Relaxed structures: NaBiH6

In NaBiH6, one Bi atom in 4 was replaced by Ti, Mo or Sn. All runs used one cell of 32 atoms, in which the atoms and the lattice relaxed.

NaBiH6 (R-3), relaxed in PBE (VASP):
{"group": "R-3", "cell": {"a": 5.061, "c": 14.9}, "sites": [["Bi", "3a", 0, 0, 0], ["H", "18f", 0.0148, 0.6487, 0.5931], ["Na", "3b", 0, 0, 0.5]]}

Sn substituting for Bi in NaBiH6 (R-3), 1 in 4, relaxed in PBE (VASP) (doubtful):
{"group": "R-3", "cell": {"a": 9.859, "c": 14.88}, "sites": [["Bi", "9e", 0, 0.5, 0], ["H", "18f", 0.0012, 0.1672, 0.2674], ["H", "18f", 0.0126, 0.1924, 0.6006], ["H", "18f", 0.0172, 0.315, 0.421], ["H", "18f", 0.026, 0.861, 0.0725], ["Na", "3b", 0, 0, 0.5], ["Na", "9d", 0, 0.5, 0.5], ["Sn", "3a", 0, 0, 0]]}
